Relaxed structures: In2AlSb3

In In2AlSb3, one Al atom in 4 was replaced by Mg, Zn or Ge. All runs used one cell of 24 atoms, in which the atoms and the lattice relaxed.

In2AlSb3 (Cmc21), relaxed in PBEsol:
{"group": "Cmc2_1", "cell": {"a": 5.915, "b": 6.073, "c": 17.171}, "sites": [["Al", "4a", 0, 0.1571, 0.9156], ["In", "4a", 0, 0.0914, 0.5878], ["In", "4a", 0, 0.4846, 0.7475], ["Sb", "4a", 0, 0.0095, 0.2604], ["Sb", "4a", 0, 0.3379, 0.4198], ["Sb", "4a", 0, 0.4039, 0.0689]]}

Mg substituting for Al in In2AlSb3 (Cmc21), 1 in 4, relaxed in PBEsol:
24
Lattice="5.9325 0 0 0 -6.0979 -0.0622 -2.9663 2.874 -17.0908" pbc="T T T"
Sb 2.966 -2.439 -15.782
Sb 0 0.663 -15.762
Al 0 -2.429 -15.702
Al 2.966 0.595 -15.654
Sb 0 -3.304 -13.002
Sb 2.966 -0.267 -12.969
In 2.966 -3.364 -12.808
In 0 -0.299 -12.8
In 0 -2.481 -10.063
In 2.966 0.524 -10.025
Sb 2.966 -2.49 -9.791
Sb 0 0.579 -9.799
Sb 2.966 -3.994 -7.243
Sb 0 -0.943 -7.24
Mg 0 -3.993 -7.125
Al 2.966 -0.931 -7.128
Sb 2.966 0.083 -4.463
Sb 0 -2.868 -4.377
In 2.966 -2.934 -4.286
In 0 0.203 -4.314
In 0 -3.612 -1.498
In 2.966 -0.658 -1.543
Sb 2.966 -3.731 -1.219
Sb 0 -0.597 -1.244

Zn substituting for Al in In2AlSb3 (Cmc21), 1 in 4, relaxed in PBEsol:
24
Lattice="5.9103 0 0 0 -6.0836 -0.0678 -2.9552 2.8535 -17.025" pbc="T T T"
Sb 2.955 -2.41 -15.743
Sb 0 0.643 -15.673
Al 0 -2.44 -15.635
Al 2.955 0.598 -15.627
Sb 0 -3.323 -12.957
Sb 2.955 -0.275 -12.937
In 2.955 -3.367 -12.779
In 0 -0.334 -12.684
In 0 -2.5 -9.955
In 2.955 0.509 -9.98
Sb 2.955 -2.491 -9.785
Sb 0 0.605 -9.719
Sb 2.955 -3.966 -7.217
Sb 0 -0.95 -7.208
Zn 0 -3.992 -7.104
Al 2.955 -0.934 -7.086
Sb 0 -2.915 -4.48
Sb 2.955 0.1 -4.433
In 2.955 -2.901 -4.259
In 0 0.181 -4.32
In 0 -3.639 -1.568
In 2.955 -0.631 -1.505
Sb 2.955 -3.701 -1.22
Sb 0 -0.63 -1.241

Ge substituting for Al in In2AlSb3 (Cmc21), 1 in 4, relaxed in PBEsol:
24
Lattice="5.9127 0 0 0 -6.1149 0.0011 -2.9564 3.0576 -17.1123" pbc="T T T"
Sb 0 0.875 -15.772
Al 0 -2.194 -15.654
Sb 2.956 -2.158 -15.712
Al 2.956 0.938 -15.654
Sb 2.956 -0.173 -13.053
Sb 0 -3.254 -12.994
In 0 -0.245 -12.829
In 2.956 -3.241 -12.731
In 2.956 0.742 -10.134
In 0 -2.55 -10.05
Sb 0 0.545 -9.867
Sb 2.956 -2.291 -9.675
Sb 2.956 -3.946 -7.2
Sb 0 -0.765 -7.201
Al 2.956 -0.724 -7.158
Ge 0 -3.637 -7.091
Sb 0 -2.998 -4.386
Sb 2.956 0.022 -4.441
In 2.956 -2.992 -4.234
In 0 0.125 -4.21
In 2.956 -0.654 -1.484
In 0 -3.686 -1.387
Sb 2.956 -3.753 -1.205
Sb 0 -0.674 -1.215
